Relaxed structures: ZrCuSn

In ZrCuSn, every Zr atom was replaced by Sc, Y, Nb or Ta. Each began in the structure of ZrCuSn, and the atoms and the lattice relaxed within its symmetry.

ZrCuSn (P63mc), relaxed in r2SCAN-L (VASP):
{"group": "P6_3mc", "cell": {"a": 4.477, "c": 6.559}, "sites": [["Cu", "2b", "1/3", "2/3", 0.1882], ["Sn", "2b", "1/3", "2/3", 0.7602], ["Zr", "2a", 0, 0, 0.0032]]}

ZrCuSn (P63mc), relaxed in HSE06 (our DFT code):
{"group": "P6_3mc", "cell": {"a": 4.459, "c": 6.529}, "sites": [["Cu", "2b", "1/3", "2/3", 0.1977], ["Sn", "2b", "1/3", "2/3", 0.7559], ["Zr", "2a", 0, 0, 0.498]]}

ZrCuSn (P63mc), relaxed in HISS (our DFT code):
{"group": "P6_3mc", "cell": {"a": 4.445, "c": 6.52}, "sites": [["Cu", "2b", "1/3", "2/3", 0.1991], ["Sn", "2b", "1/3", "2/3", 0.7553], ["Zr", "2a", 0, 0, 0.4972]]}

ZrCuSn (P63mc), relaxed in LDA (SIESTA):
{"group": "P6_3mc", "cell": {"a": 4.395, "c": 6.429}, "sites": [["Cu", "2b", "1/3", "2/3", 0.192], ["Sn", "2b", "1/3", "2/3", 0.759], ["Zr", "2a", 0, 0, 0.0007]]}

ScCuSn (P63mc), relaxed in r2SCAN-L (VASP):
{"group": "P6_3mc", "cell": {"a": 4.397, "c": 6.894}, "sites": [["Cu", "2b", "1/3", "2/3", 0.1709], ["Sc", "2a", 0, 0, 0.0064], ["Sn", "2b", "1/3", "2/3", 0.7743]]}

ScCuSn (P63mc), relaxed in HSE06 (our DFT code):
{"group": "P6_3mc", "cell": {"a": 4.401, "c": 6.866}, "sites": [["Cu", "2b", "1/3", "2/3", 0.1747], ["Sc", "2a", 0, 0, 0.0032], ["Sn", "2b", "1/3", "2/3", 0.7737]]}

ScCuSn (P63mc), relaxed in HISS (our DFT code):
{"group": "P6_3mc", "cell": {"a": 4.389, "c": 6.863}, "sites": [["Cu", "2b", "1/3", "2/3", 0.1744], ["Sc", "2a", 0, 0, 0.0031], ["Sn", "2b", "1/3", "2/3", 0.774]]}

YCuSn (P63mc), relaxed in r2SCAN (our DFT code):
{"group": "P6_3mc", "cell": {"a": 4.512, "c": 7.319}, "sites": [["Cu", "2b", "1/3", "2/3", 0.1786], ["Sn", "2b", "1/3", "2/3", 0.7713], ["Y", "2a", 0, 0, 0.0017]]}

YCuSn (P63mc), relaxed in r2SCAN-L (VASP):
{"group": "P6_3mc", "cell": {"a": 4.526, "c": 7.305}, "sites": [["Cu", "2b", "1/3", "2/3", 0.1779], ["Sn", "2b", "1/3", "2/3", 0.7716], ["Y", "2a", 0, 0, 0.0021]]}

YCuSn (P63mc), relaxed in HSE06 (our DFT code):
{"group": "P6_3mc", "cell": {"a": 4.532, "c": 7.298}, "sites": [["Cu", "2b", "1/3", "2/3", 0.1822], ["Sn", "2b", "1/3", "2/3", 0.7705], ["Y", "2a", 0, 0, 0.4989]]}

YCuSn (P63mc), relaxed in HISS (our DFT code):
{"group": "P6_3mc", "cell": {"a": 4.523, "c": 7.302}, "sites": [["Cu", "2b", "1/3", "2/3", 0.1826], ["Sn", "2b", "1/3", "2/3", 0.7705], ["Y", "2a", 0, 0, 0.4985]]}

NbCuSn (P63/mmc), relaxed in PBEsol (our DFT code):
{"group": "P6_3/mmc", "cell": {"a": 4.46, "c": 5.783}, "sites": [["Cu", "2d", "1/3", "2/3", 0.75], ["Nb", "2a", 0, 0, 0], ["Sn", "2c", "1/3", "2/3", 0.25]]}

NbCuSn (P63/mmc), relaxed in r2SCAN-L (VASP):
{"group": "P6_3/mmc", "cell": {"a": 4.512, "c": 5.833}, "sites": [["Cu", "2d", "1/3", "2/3", 0.75], ["Nb", "2a", 0, 0, 0], ["Sn", "2c", "1/3", "2/3", 0.25]]}

NbCuSn (P63/mmc), relaxed in HSE06 (our DFT code):
{"group": "P6_3/mmc", "cell": {"a": 4.486, "c": 5.831}, "sites": [["Cu", "2d", "1/3", "2/3", 0.75], ["Nb", "2a", 0, 0, 0], ["Sn", "2c", "1/3", "2/3", 0.25]]}

NbCuSn (P63/mmc), relaxed in HISS (our DFT code):
{"group": "P6_3/mmc", "cell": {"a": 4.472, "c": 5.814}, "sites": [["Cu", "2d", "1/3", "2/3", 0.75], ["Nb", "2a", 0, 0, 0], ["Sn", "2c", "1/3", "2/3", 0.25]]}

TaCuSn (P63/mmc), relaxed in r2SCAN-L (VASP):
{"group": "P6_3/mmc", "cell": {"a": 4.539, "c": 5.734}, "sites": [["Cu", "2d", "1/3", "2/3", 0.75], ["Sn", "2c", "1/3", "2/3", 0.25], ["Ta", "2a", 0, 0, 0]]}

TaCuSn (P63/mmc), relaxed in HSE06 (our DFT code):
{"group": "P6_3/mmc", "cell": {"a": 4.506, "c": 5.769}, "sites": [["Cu", "2d", "1/3", "2/3", 0.75], ["Sn", "2c", "1/3", "2/3", 0.25], ["Ta", "2a", 0, 0, 0]]}

TaCuSn (P63/mmc), relaxed in HISS (our DFT code):
{"group": "P6_3/mmc", "cell": {"a": 4.491, "c": 5.752}, "sites": [["Cu", "2d", "1/3", "2/3", 0.75], ["Sn", "2c", "1/3", "2/3", 0.25], ["Ta", "2a", 0, 0, 0]]}

TaCuSn (P63/mmc), relaxed in LDA (SIESTA):
{"group": "P6_3/mmc", "cell": {"a": 4.46, "c": 5.645}, "sites": [["Cu", "2d", "1/3", "2/3", 0.75], ["Sn", "2c", "1/3", "2/3", 0.25], ["Ta", "2a", 0, 0, 0]]}

YCuSn (P63mc), held on the lattice of ZrCuSn, relaxed in r2SCAN (our DFT code):
{"group": "P6_3mc", "cell": {"a": 4.454, "c": 6.558}, "sites": [["Cu", "2b", "1/3", "2/3", 0.1859], ["Sn", "2b", "1/3", "2/3", 0.7682], ["Y", "2a", 0, 0, 0.4975]]}

YCuSn (P63mc), held on the lattice of ZrCuSn, relaxed in PBEsol (our DFT code):
{"group": "P6_3mc", "cell": {"a": 4.423, "c": 6.468}, "sites": [["Cu", "2b", "1/3", "2/3", 0.1893], ["Sn", "2b", "1/3", "2/3", 0.7659], ["Y", "2a", 0, 0, 0.4964]]}

YCuSn (P63mc), held on the lattice of ZrCuSn, relaxed in r2SCAN-L (VASP):
{"group": "P6_3mc", "cell": {"a": 4.477, "c": 6.559}, "sites": [["Cu", "2b", "1/3", "2/3", 0.1862], ["Sn", "2b", "1/3", "2/3", 0.7678], ["Y", "2a", 0, 0, 0.4975]]}

YCuSn (P63mc), held on the lattice of ZrCuSn, relaxed in HSE06 (our DFT code):
{"group": "P6_3mc", "cell": {"a": 4.459, "c": 6.528}, "sites": [["Cu", "2b", "1/3", "2/3", 0.1888], ["Sn", "2b", "1/3", "2/3", 0.767], ["Y", "2a", 0, 0, 0.4958]]}

YCuSn (P63mc), held on the lattice of ZrCuSn, relaxed in HISS (our DFT code):
{"group": "P6_3mc", "cell": {"a": 4.446, "c": 6.518}, "sites": [["Cu", "2b", "1/3", "2/3", 0.1886], ["Sn", "2b", "1/3", "2/3", 0.7674], ["Y", "2a", 0, 0, 0.4956]]}
